Sr2ZnGe (Fm-3m)

This crystal was modelled from Sr2ZnSn (Fm-3m) by replacing Sn by Ge.

The geometry is from r2SCAN (VASP, 500 eV cutoff) under symmetry constraints. Values from PBEsol (Quantum ESPRESSO), the machine-learned potential SevenNet-0 and WC (ABINIT) follow a separate relaxation.

Computing times, on virtual CPUs of a shared Intel Xeon server
Method | k-points | One run
r2SCAN (VASP) | 8×8×8 | not given
r2SCAN (GPAW) | 8×8×8 | 97 s on 2 CPUs
PBEsol (Quantum ESPRESSO) | 8×8×8 | not given
WC (ABINIT) | 8×8×8 | not given
TPSS (VASP) | 8×8×8 | not given
r2SCAN-L (VASP) | 8×8×8 | not given
HSE06 (VASP) | 8×8×8 | not given
SevenNet-0 | n/a | under 1 s on 1 CPU
One run is the wall time to compute the 4-atom cell from scratch, at fixed geometry with those k-points, plus any analysis of its bands, orbitals and charges, which differs between methods. HSE06 (VASP) takes its exact exchange from every second k-point along each axis.

The density of states is a broadened average over interpolated bands, and can be 20% or more from the value at the Fermi level itself.

The crystal is cubic (Fm-3m). Its primitive cell in JSON:
{"lattice_angstrom": [[0.0, 3.8482, 3.8482], [3.8482, 0.0, 3.8482], [3.8482, 3.8482, 0.0]], "species": ["Zn", "Sr", "Sr", "Ge"], "fractional": [[0.0, 0.0, 0.0], [0.25, 0.25, 0.25], [0.75, 0.75, 0.75], [0.5, 0.5, 0.5]]}

Property | r2SCAN | PBEsol | SevenNet-0 | WC
Formation energy (eV/atom) | −0.451 | −0.404 | −0.367 | n/a
Volume per atom (Å³) | 28.49 | 27.31 | 29.02 | 27.30
Bulk modulus (GPa) | n/a | 36 | 29 | n/a
Density of states at E_F (states/eV per atom) | 0.11 | 0.14 | n/a | 0.14
Shear modulus (GPa) | n/a | 27 | 11 | n/a
Debye temperature from elasticity (K) | n/a | 262 | 167 | n/a
Highest phonon at Γ (cm⁻¹) | n/a | 129 | 101 | n/a

It has no band gap in r2SCAN.

At 0 K, PBEsol finds no imaginary vibration at the zone centre.